Relaxed structures: SnGeC2

The amount of Sb in SnGeC2 was varied, by putting it in place of one Ge atom (site 1 of 2) in cells of 32 and 16 atoms. In each cell the atoms and the lattice relaxed.

Sb substituting for Ge (site 1 of 2) in SnGeC2 (P3m1), 12.5% Sb, relaxed in PBE (GPAW):
{"group": "P3m1", "cell": {"a": 6.924, "c": 11.258}, "sites": [["C", "1a", 0, 0, 0.2608], ["C", "1b", "1/3", "2/3", 0.0015], ["C", "1b", "1/3", "2/3", 0.4993], ["C", "1c", "2/3", "1/3", 0.7365], ["C", "3d", 0.0001, 0.5001, 0.2662], ["C", "3d", 0.1666, 0.3332, 0.7329], ["C", "3d", 0.333, 0.1665, 0.001], ["C", "3d", 0.3523, 0.1761, 0.5022], ["Ge", "1b", "1/3", "2/3", 0.6781], ["Ge", "3d", 0.3357, 0.1679, 0.6812], ["Ge", "3d", 0.5001, 0.0001, 0.4432], ["Sb", "1a", 0, 0, 0.4498], ["Sn", "1b", "1/3", "2/3", 0.1961], ["Sn", "1c", "2/3", "1/3", 0.9319], ["Sn", "3d", 0.1667, 0.3335, 0.9302], ["Sn", "3d", 0.3365, 0.1683, 0.1944]]}

Sb substituting for Ge (site 1 of 2) in SnGeC2 (P3m1), 25% Sb, spin-polarized, relaxed in PBE (GPAW):
16
Lattice="3.4823 0 0 -1.7412 3.0158 0 0 0 22.8109" pbc="T T T"
Sn 0 2.011 2.081
C 1.741 1.005 2.908
Sb 1.741 1.005 5.056
C 0 2.011 5.867
Ge 0 2.011 7.912
C 0 0 8.488
Sn 0 0 10.724
C 0 2.011 11.498
Sn 0 2.011 13.689
C 1.741 1.005 14.458
Ge 1.741 1.005 16.455
C 0 2.011 17.082
Ge 0 2.011 19.086
C 0 0 19.707
Sn 0 0 21.917
C 0 2.011 22.714
